Relaxed structures: Hf3Fe2Ni

In Hf3Fe2Ni, one Ni atom in 4 was replaced by Co, Pd or Pt. All runs used one cell of 24 atoms, in which the atoms and the lattice relaxed.

Hf3Fe2Ni (P4/mmm), relaxed in r2SCAN+rVV10:
{"group": "P4/mmm", "cell": {"a": 3.101, "c": 9.521}, "sites": [["Fe", "2h", 0.5, 0.5, 0.1653], ["Hf", "1a", 0, 0, 0], ["Hf", "2g", 0, 0, 0.3301], ["Ni", "1d", 0.5, 0.5, 0.5]]}

Hf3Fe2Ni (P4/mmm), relaxed in HSE06:
{"group": "P4/mmm", "cell": {"a": 3.106, "c": 9.684}, "sites": [["Fe", "2h", 0.5, 0.5, 0.163], ["Hf", "1a", 0, 0, 0], ["Hf", "2g", 0, 0, 0.3275], ["Ni", "1d", 0.5, 0.5, 0.5]]}

Co substituting for Ni in Hf3Fe2Ni (P4/mmm), 1 in 4, relaxed in r2SCAN:
{"group": "I4/mmm", "cell": {"a": 6.234, "c": 18.987}, "sites": [["Co", "2b", 0, 0, 0.5], ["Fe", "4e", 0, 0, 0.1681], ["Fe", "4e", 0, 0, 0.3343], ["Fe", "8g", 0, 0.5, 0.1671], ["Hf", "8f", 0.25, 0.25, 0.25], ["Hf", "16m", 0.2498, 0.2498, 0.0843], ["Ni", "2a", 0, 0, 0], ["Ni", "4c", 0, 0.5, 0]]}

Co substituting for Ni in Hf3Fe2Ni (P4/mmm), 1 in 4, relaxed in PBEsol:
{"group": "I4/mmm", "cell": {"a": 6.178, "c": 18.919}, "sites": [["Co", "2b", 0, 0, 0.5], ["Fe", "4e", 0, 0, 0.168], ["Fe", "4e", 0, 0, 0.3341], ["Fe", "8g", 0, 0.5, 0.167], ["Hf", "8f", 0.25, 0.25, 0.25], ["Hf", "16m", 0.2499, 0.2499, 0.4153], ["Ni", "2a", 0, 0, 0], ["Ni", "4c", 0, 0.5, 0]]}

Co substituting for Ni in Hf3Fe2Ni (P4/mmm), 1 in 4, relaxed in r2SCAN+rVV10:
{"group": "I4/mmm", "cell": {"a": 6.213, "c": 18.919}, "sites": [["Co", "2b", 0, 0, 0.5], ["Fe", "4e", 0, 0, 0.168], ["Fe", "4e", 0, 0, 0.3343], ["Fe", "8g", 0, 0.5, 0.167], ["Hf", "8f", 0.25, 0.25, 0.25], ["Hf", "16m", 0.2498, 0.2498, 0.0843], ["Ni", "2a", 0, 0, 0], ["Ni", "4c", 0, 0.5, 0]]}

Co substituting for Ni in Hf3Fe2Ni (P4/mmm), 1 in 4, relaxed in HSE06:
{"group": "I4/mmm", "cell": {"a": 6.258, "c": 19.034}, "sites": [["Co", "2b", 0, 0, 0.5], ["Fe", "4e", 0, 0, 0.1688], ["Fe", "4e", 0, 0, 0.3343], ["Fe", "8g", 0, 0.5, 0.1675], ["Hf", "8f", 0.25, 0.25, 0.25], ["Hf", "16m", 0.2485, 0.2485, 0.0846], ["Ni", "2a", 0, 0, 0], ["Ni", "4c", 0, 0.5, 0]]}

Pd substituting for Ni in Hf3Fe2Ni (P4/mmm), 1 in 4, relaxed in r2SCAN:
{"group": "I4/mmm", "cell": {"a": 6.236, "c": 19.277}, "sites": [["Fe", "4e", 0, 0, 0.1693], ["Fe", "4e", 0, 0, 0.3332], ["Fe", "8g", 0, 0.5, 0.1679], ["Hf", "8f", 0.25, 0.25, 0.25], ["Hf", "16m", 0.246, 0.246, 0.0865], ["Ni", "2a", 0, 0, 0], ["Ni", "4c", 0, 0.5, 0], ["Pd", "2b", 0, 0, 0.5]]}

Pd substituting for Ni in Hf3Fe2Ni (P4/mmm), 1 in 4, relaxed in PBEsol:
{"group": "I4/mmm", "cell": {"a": 6.181, "c": 19.194}, "sites": [["Fe", "4e", 0, 0, 0.1692], ["Fe", "4e", 0, 0, 0.3329], ["Fe", "8g", 0, 0.5, 0.168], ["Hf", "8f", 0.25, 0.25, 0.25], ["Hf", "16m", 0.2465, 0.2465, 0.087], ["Ni", "2a", 0, 0, 0], ["Ni", "4c", 0, 0.5, 0], ["Pd", "2b", 0, 0, 0.5]]}

Pd substituting for Ni in Hf3Fe2Ni (P4/mmm), 1 in 4, relaxed in r2SCAN+rVV10:
{"group": "I4/mmm", "cell": {"a": 6.216, "c": 19.202}, "sites": [["Fe", "4e", 0, 0, 0.1694], ["Fe", "4e", 0, 0, 0.3333], ["Fe", "8g", 0, 0.5, 0.1679], ["Hf", "8f", 0.25, 0.25, 0.25], ["Hf", "16m", 0.246, 0.246, 0.0864], ["Ni", "2a", 0, 0, 0], ["Ni", "4c", 0, 0.5, 0], ["Pd", "2b", 0, 0, 0.5]]}

Pd substituting for Ni in Hf3Fe2Ni (P4/mmm), 1 in 4, relaxed in HSE06:
{"group": "I4/mmm", "cell": {"a": 6.252, "c": 19.371}, "sites": [["Fe", "4e", 0, 0, 0.1701], ["Fe", "4e", 0, 0, 0.333], ["Fe", "8g", 0, 0.5, 0.1688], ["Hf", "8f", 0.25, 0.25, 0.25], ["Hf", "16m", 0.245, 0.245, 0.087], ["Ni", "2a", 0, 0, 0], ["Ni", "4c", 0, 0.5, 0], ["Pd", "2b", 0, 0, 0.5]]}

Pt substituting for Ni in Hf3Fe2Ni (P4/mmm), 1 in 4, relaxed in r2SCAN:
{"group": "I4/mmm", "cell": {"a": 6.25, "c": 19.211}, "sites": [["Fe", "4e", 0, 0, 0.1698], ["Fe", "4e", 0, 0, 0.3339], ["Fe", "8g", 0, 0.5, 0.1677], ["Hf", "8f", 0.25, 0.25, 0.25], ["Hf", "16m", 0.2454, 0.2454, 0.0863], ["Ni", "2a", 0, 0, 0], ["Ni", "4c", 0, 0.5, 0], ["Pt", "2b", 0, 0, 0.5]]}

Pt substituting for Ni in Hf3Fe2Ni (P4/mmm), 1 in 4, relaxed in PBEsol:
{"group": "I4/mmm", "cell": {"a": 6.196, "c": 19.127}, "sites": [["Fe", "4e", 0, 0, 0.1697], ["Fe", "4e", 0, 0, 0.3337], ["Fe", "8g", 0, 0.5, 0.1678], ["Hf", "8f", 0.25, 0.25, 0.25], ["Hf", "16m", 0.2459, 0.2459, 0.0868], ["Ni", "2a", 0, 0, 0], ["Ni", "4c", 0, 0.5, 0], ["Pt", "2b", 0, 0, 0.5]]}

Pt substituting for Ni in Hf3Fe2Ni (P4/mmm), 1 in 4, relaxed in r2SCAN+rVV10:
{"group": "I4/mmm", "cell": {"a": 6.228, "c": 19.145}, "sites": [["Fe", "4e", 0, 0, 0.1698], ["Fe", "4e", 0, 0, 0.3339], ["Fe", "8g", 0, 0.5, 0.1677], ["Hf", "8f", 0.25, 0.25, 0.25], ["Hf", "16m", 0.2454, 0.2454, 0.0862], ["Ni", "2a", 0, 0, 0], ["Ni", "4c", 0, 0.5, 0], ["Pt", "2b", 0, 0, 0.5]]}

Pt substituting for Ni in Hf3Fe2Ni (P4/mmm), 1 in 4, relaxed in HSE06:
{"group": "I4/mmm", "cell": {"a": 6.283, "c": 19.201}, "sites": [["Fe", "4e", 0, 0, 0.1702], ["Fe", "4e", 0, 0, 0.3339], ["Fe", "8g", 0, 0.5, 0.1681], ["Hf", "8f", 0.25, 0.25, 0.25], ["Hf", "16m", 0.2443, 0.2443, 0.0861], ["Ni", "2a", 0, 0, 0], ["Ni", "4c", 0, 0.5, 0], ["Pt", "2b", 0, 0, 0.5]]}
